Relaxed structures: Ge6SiC

Biaxial strain was applied to Ge6SiC in the (0001) plane. Positive strain is tensile. The atoms and the rest of the lattice relaxed, so that the only stress is the imposed one.

Ge6SiC (P3m1), relaxed in r2SCAN (VASP):
{"group": "P3m1", "cell": {"a": 3.814, "c": 12.549}, "sites": [["C", "1a", 0, 0, 0.9102], ["Ge", "1a", 0, 0, 0.0685], ["Ge", "1a", 0, 0, 0.4102], ["Ge", "1b", "1/3", "2/3", 0.1427], ["Ge", "1b", "1/3", "2/3", 0.3369], ["Ge", "1c", "2/3", "1/3", 0.6669], ["Ge", "1c", "2/3", "1/3", 0.8642], ["Si", "1a", 0, 0, 0.6003]]}

Ge6SiC (P3m1), relaxed in N12 (VASP):
{"group": "P3m1", "cell": {"a": 3.794, "c": 12.51}, "sites": [["C", "1a", 0, 0, 0.9093], ["Ge", "1a", 0, 0, 0.0667], ["Ge", "1a", 0, 0, 0.4116], ["Ge", "1b", "1/3", "2/3", 0.1427], ["Ge", "1b", "1/3", "2/3", 0.3374], ["Ge", "1c", "2/3", "1/3", 0.667], ["Ge", "1c", "2/3", "1/3", 0.8645], ["Si", "1a", 0, 0, 0.6008]]}

Ge6SiC (P3m1), -1.2% biaxial strain in the (0001) plane, relaxed in r2SCAN (VASP):
{"group": "P3m1", "cell": {"a": 3.768, "c": 12.596}, "sites": [["C", "1a", 0, 0, 0.91], ["Ge", "1a", 0, 0, 0.0678], ["Ge", "1a", 0, 0, 0.4109], ["Ge", "1b", "1/3", "2/3", 0.1432], ["Ge", "1b", "1/3", "2/3", 0.3362], ["Ge", "1c", "2/3", "1/3", 0.6679], ["Ge", "1c", "2/3", "1/3", 0.8642], ["Si", "1a", 0, 0, 0.5999]]}

Ge6SiC (P3m1), -1.2% biaxial strain in the (0001) plane, relaxed in PBEsol (VASP):
{"group": "P3m1", "cell": {"a": 3.756, "c": 12.606}, "sites": [["C", "1a", 0, 0, 0.9095], ["Ge", "1a", 0, 0, 0.0667], ["Ge", "1a", 0, 0, 0.4114], ["Ge", "1b", "1/3", "2/3", 0.1432], ["Ge", "1b", "1/3", "2/3", 0.3357], ["Ge", "1c", "2/3", "1/3", 0.6688], ["Ge", "1c", "2/3", "1/3", 0.8648], ["Si", "1a", 0, 0, 0.6]]}

Ge6SiC (P3m1), -1.2% biaxial strain in the (0001) plane, relaxed in N12 (VASP):
{"group": "P3m1", "cell": {"a": 3.748, "c": 12.563}, "sites": [["C", "1a", 0, 0, 0.9092], ["Ge", "1a", 0, 0, 0.066], ["Ge", "1a", 0, 0, 0.4122], ["Ge", "1b", "1/3", "2/3", 0.1433], ["Ge", "1b", "1/3", "2/3", 0.3366], ["Ge", "1c", "2/3", "1/3", 0.668], ["Ge", "1c", "2/3", "1/3", 0.8645], ["Si", "1a", 0, 0, 0.6003]]}

Ge6SiC (P3m1), -2.4% biaxial strain in the (0001) plane, relaxed in r2SCAN (VASP):
{"group": "P3m1", "cell": {"a": 3.722, "c": 12.65}, "sites": [["C", "1a", 0, 0, 0.9099], ["Ge", "1a", 0, 0, 0.067], ["Ge", "1a", 0, 0, 0.4115], ["Ge", "1b", "1/3", "2/3", 0.1438], ["Ge", "1b", "1/3", "2/3", 0.3354], ["Ge", "1c", "2/3", "1/3", 0.6689], ["Ge", "1c", "2/3", "1/3", 0.8641], ["Si", "1a", 0, 0, 0.5995]]}

Ge6SiC (P3m1), -2.4% biaxial strain in the (0001) plane, relaxed in PBEsol (VASP):
{"group": "P3m1", "cell": {"a": 3.711, "c": 12.667}, "sites": [["C", "1a", 0, 0, 0.9094], ["Ge", "1a", 0, 0, 0.0659], ["Ge", "1a", 0, 0, 0.4121], ["Ge", "1b", "1/3", "2/3", 0.1438], ["Ge", "1b", "1/3", "2/3", 0.3348], ["Ge", "1c", "2/3", "1/3", 0.6699], ["Ge", "1c", "2/3", "1/3", 0.8647], ["Si", "1a", 0, 0, 0.5995]]}

Ge6SiC (P3m1), -2.4% biaxial strain in the (0001) plane, relaxed in N12 (VASP):
{"group": "P3m1", "cell": {"a": 3.703, "c": 12.621}, "sites": [["C", "1a", 0, 0, 0.9091], ["Ge", "1a", 0, 0, 0.0653], ["Ge", "1a", 0, 0, 0.4128], ["Ge", "1b", "1/3", "2/3", 0.1438], ["Ge", "1b", "1/3", "2/3", 0.3356], ["Ge", "1c", "2/3", "1/3", 0.669], ["Ge", "1c", "2/3", "1/3", 0.8645], ["Si", "1a", 0, 0, 0.5997]]}

Ge6SiC (P3m1), -3.6% biaxial strain in the (0001) plane, relaxed in r2SCAN (VASP):
{"group": "P3m1", "cell": {"a": 3.676, "c": 12.711}, "sites": [["C", "1a", 0, 0, 0.9097], ["Ge", "1a", 0, 0, 0.0661], ["Ge", "1a", 0, 0, 0.4123], ["Ge", "1b", "1/3", "2/3", 0.1444], ["Ge", "1b", "1/3", "2/3", 0.3345], ["Ge", "1c", "2/3", "1/3", 0.67], ["Ge", "1c", "2/3", "1/3", 0.8639], ["Si", "1a", 0, 0, 0.599]]}

Ge6SiC (P3m1), -3.6% biaxial strain in the (0001) plane, relaxed in PBEsol (VASP):
{"group": "P3m1", "cell": {"a": 3.665, "c": 12.734}, "sites": [["C", "1a", 0, 0, 0.9093], ["Ge", "1a", 0, 0, 0.065], ["Ge", "1a", 0, 0, 0.4129], ["Ge", "1b", "1/3", "2/3", 0.1444], ["Ge", "1b", "1/3", "2/3", 0.334], ["Ge", "1c", "2/3", "1/3", 0.671], ["Ge", "1c", "2/3", "1/3", 0.8645], ["Si", "1a", 0, 0, 0.599]]}

Ge6SiC (P3m1), -3.6% biaxial strain in the (0001) plane, relaxed in N12 (VASP):
{"group": "P3m1", "cell": {"a": 3.657, "c": 12.687}, "sites": [["C", "1a", 0, 0, 0.9093], ["Ge", "1a", 0, 0, 0.0647], ["Ge", "1a", 0, 0, 0.4135], ["Ge", "1b", "1/3", "2/3", 0.1444], ["Ge", "1b", "1/3", "2/3", 0.3346], ["Ge", "1c", "2/3", "1/3", 0.67], ["Ge", "1c", "2/3", "1/3", 0.8644], ["Si", "1a", 0, 0, 0.5991]]}

Ge6SiC (P3m1), -3.6% biaxial strain in the (0001) plane, other dimensions held, relaxed in r2SCAN (VASP):
{"group": "P3m1", "cell": {"a": 3.676, "c": 12.548}, "sites": [["C", "1a", 0, 0, 0.9091], ["Ge", "1a", 0, 0, 0.0666], ["Ge", "1a", 0, 0, 0.4121], ["Ge", "1b", "1/3", "2/3", 0.1442], ["Ge", "1b", "1/3", "2/3", 0.335], ["Ge", "1c", "2/3", "1/3", 0.6697], ["Ge", "1c", "2/3", "1/3", 0.864], ["Si", "1a", 0, 0, 0.5994]]}

Ge6SiC (P3m1), -3.6% biaxial strain in the (0001) plane, other dimensions held, relaxed in PBEsol (VASP):
{"group": "P3m1", "cell": {"a": 3.665, "c": 12.55}, "sites": [["C", "1a", 0, 0, 0.9086], ["Ge", "1a", 0, 0, 0.0655], ["Ge", "1a", 0, 0, 0.4126], ["Ge", "1b", "1/3", "2/3", 0.1442], ["Ge", "1b", "1/3", "2/3", 0.3345], ["Ge", "1c", "2/3", "1/3", 0.6706], ["Ge", "1c", "2/3", "1/3", 0.8646], ["Si", "1a", 0, 0, 0.5994]]}

Ge6SiC (P3m1), -3.6% biaxial strain in the (0001) plane, other dimensions held, relaxed in N12 (VASP):
{"group": "P3m1", "cell": {"a": 3.657, "c": 12.51}, "sites": [["C", "1a", 0, 0, 0.9084], ["Ge", "1a", 0, 0, 0.0651], ["Ge", "1a", 0, 0, 0.4133], ["Ge", "1b", "1/3", "2/3", 0.1442], ["Ge", "1b", "1/3", "2/3", 0.335], ["Ge", "1c", "2/3", "1/3", 0.6698], ["Ge", "1c", "2/3", "1/3", 0.8645], ["Si", "1a", 0, 0, 0.5996]]}
